Relaxed structures: CoSn2

The outermost plane of Sn on both faces of a (100) film of CoSn2 was replaced by Sc, Ge or Zr. The film has 24 atoms in its cell. They relaxed, at the in-plane lattice that an earlier step gave it.

A (100) film of CoSn2, about 13 Å thick, relaxed in PBEsol:
24
Lattice="6.2783 0 0 0 5.3995 0 0 0 24.5065" pbc="T T F"
Sn 4.795 0 6.452
Sn 1.484 2.7 6.452
Co 3.139 1.35 7.805
Co 3.139 4.05 7.805
Sn 1.009 0 8.356
Sn 5.269 2.7 8.356
Sn 4.264 0 9.689
Sn 2.014 2.7 9.689
Co 0 1.35 10.676
Co 0 4.05 10.676
Sn 2.077 0 11.688
Sn 4.201 2.7 11.688
Sn 5.216 0 12.819
Sn 1.062 2.7 12.819
Co 3.139 1.35 13.831
Co 3.139 4.05 13.831
Sn 1.125 0 14.817
Sn 5.154 2.7 14.817
Sn 4.148 0 16.151
Sn 2.13 2.7 16.151
Co 0 1.35 16.702
Co 0 4.05 16.702
Sn 1.656 0 18.054
Sn 4.623 2.7 18.054

A (100) film of CoSn2, about 13 Å thick, relaxed in r2SCAN:
24
Lattice="6.2783 0 0 0 5.3995 0 0 0 24.5065" pbc="T T F"
Sn 4.765 0 6.387
Sn 1.513 2.7 6.387
Co 3.139 1.35 7.774
Co 3.139 4.05 7.774
Sn 1.005 0 8.295
Sn 5.273 2.7 8.295
Sn 4.273 0 9.66
Sn 2.005 2.7 9.66
Co 0 1.35 10.666
Co 0 4.05 10.666
Sn 2.073 0 11.683
Sn 4.205 2.7 11.683
Sn 5.212 0 12.823
Sn 1.066 2.7 12.823
Co 3.139 1.35 13.84
Co 3.139 4.05 13.84
Sn 1.134 0 14.846
Sn 5.144 2.7 14.846
Sn 4.145 0 16.211
Sn 2.134 2.7 16.211
Co 0 1.35 16.733
Co 0 4.05 16.733
Sn 1.626 0 18.12
Sn 4.652 2.7 18.12

A (100) film of CoSn2, about 13 Å thick, with Sc for the outermost Sn, relaxed in PBEsol:
24
Lattice="6.2783 0 0 0 5.3995 0 0 0 24.6034" pbc="T T F"
Sc 4.578 0 6.633
Sc 1.7 2.7 6.633
Co 3.139 1.35 7.956
Co 3.139 4.05 7.956
Sn 0.965 0 8.197
Sn 5.314 2.7 8.197
Sn 4.367 0 9.759
Sn 1.911 2.7 9.759
Co 0 1.35 10.78
Co 0 4.05 10.78
Sn 2.082 0 11.684
Sn 4.197 2.7 11.684
Sn 5.221 0 12.92
Sn 1.057 2.7 12.92
Co 3.139 1.35 13.823
Co 3.139 4.05 13.823
Sn 1.228 0 14.845
Sn 5.05 2.7 14.845
Sn 4.104 0 16.406
Sn 2.174 2.7 16.406
Co 0 1.35 16.648
Co 0 4.05 16.648
Sc 1.439 0 17.971
Sc 4.839 2.7 17.971

A (100) film of CoSn2, about 13 Å thick, with Ge for the outermost Sn, relaxed in PBEsol:
24
Lattice="6.2783 0 0 0 5.3995 0 0 0 24.6034" pbc="T T F"
Ge 4.721 0 6.808
Ge 1.557 2.7 6.808
Co 3.139 1.35 7.842
Co 3.139 4.05 7.842
Sn 0.976 0 8.346
Sn 5.302 2.7 8.346
Sn 4.259 0 9.762
Sn 2.019 2.7 9.762
Co 0 1.35 10.736
Co 0 4.05 10.736
Sn 2.07 0 11.721
Sn 4.208 2.7 11.721
Sn 5.209 0 12.883
Sn 1.069 2.7 12.883
Co 3.139 1.35 13.868
Co 3.139 4.05 13.868
Sn 1.12 0 14.842
Sn 5.158 2.7 14.842
Sn 4.115 0 16.257
Sn 2.163 2.7 16.257
Co 0 1.35 16.762
Co 0 4.05 16.762
Ge 1.582 0 17.795
Ge 4.696 2.7 17.795

A (100) film of CoSn2, about 13 Å thick, with Ge for the outermost Sn, relaxed in r2SCAN:
24
Lattice="6.2783 0 0 0 5.3995 0 0 0 24.6034" pbc="T T F"
Ge 4.714 0 6.761
Ge 1.564 2.7 6.761
Co 3.139 1.35 7.801
Co 3.139 4.05 7.801
Sn 0.975 0 8.284
Sn 5.303 2.7 8.284
Sn 4.268 0 9.729
Sn 2.01 2.7 9.729
Co 0 1.35 10.73
Co 0 4.05 10.73
Sn 2.068 0 11.715
Sn 4.21 2.7 11.715
Sn 5.207 0 12.888
Sn 1.071 2.7 12.888
Co 3.139 1.35 13.873
Co 3.139 4.05 13.873
Sn 1.129 0 14.874
Sn 5.149 2.7 14.874
Sn 4.114 0 16.32
Sn 2.164 2.7 16.32
Co 0 1.35 16.803
Co 0 4.05 16.803
Ge 1.575 0 17.842
Ge 4.703 2.7 17.842

A (100) film of CoSn2, about 13 Å thick, with Zr for the outermost Sn, relaxed in PBEsol:
24
Lattice="6.2783 0 0 0 5.3995 0 0 0 24.6034" pbc="T T F"
Zr 4.622 0 6.622
Zr 1.656 2.7 6.622
Co 3.139 1.35 7.89
Co 3.139 4.05 7.89
Sn 0.94 0 8.217
Sn 5.338 2.7 8.217
Sn 4.355 0 9.76
Sn 1.923 2.7 9.76
Co 0 1.35 10.774
Co 0 4.05 10.774
Sn 2.079 0 11.684
Sn 4.199 2.7 11.684
Sn 5.218 0 12.919
Sn 1.06 2.7 12.919
Co 3.139 1.35 13.829
Co 3.139 4.05 13.829
Sn 1.216 0 14.843
Sn 5.062 2.7 14.843
Sn 4.08 0 16.387
Sn 2.199 2.7 16.387
Co 0 1.35 16.713
Co 0 4.05 16.713
Zr 1.483 0 17.981
Zr 4.795 2.7 17.981

A (100) film of CoSn2, about 13 Å thick, with Zr for the outermost Sn, relaxed in r2SCAN:
24
Lattice="6.2783 0 0 0 5.3995 0 0 0 24.6034" pbc="T T F"
Zr 4.603 0 6.546
Zr 1.675 2.7 6.546
Co 3.139 1.35 7.838
Co 3.139 4.05 7.838
Sn 0.945 0 8.145
Sn 5.334 2.7 8.145
Sn 4.365 0 9.726
Sn 1.914 2.7 9.726
Co 0 1.35 10.771
Co 0 4.05 10.771
Sn 2.077 0 11.68
Sn 4.201 2.7 11.68
Sn 5.216 0 12.924
Sn 1.062 2.7 12.924
Co 3.139 1.35 13.833
Co 3.139 4.05 13.833
Sn 1.226 0 14.878
Sn 5.053 2.7 14.878
Sn 4.084 0 16.459
Sn 2.194 2.7 16.459
Co 0 1.35 16.766
Co 0 4.05 16.766
Zr 1.464 0 18.057
Zr 4.814 2.7 18.057
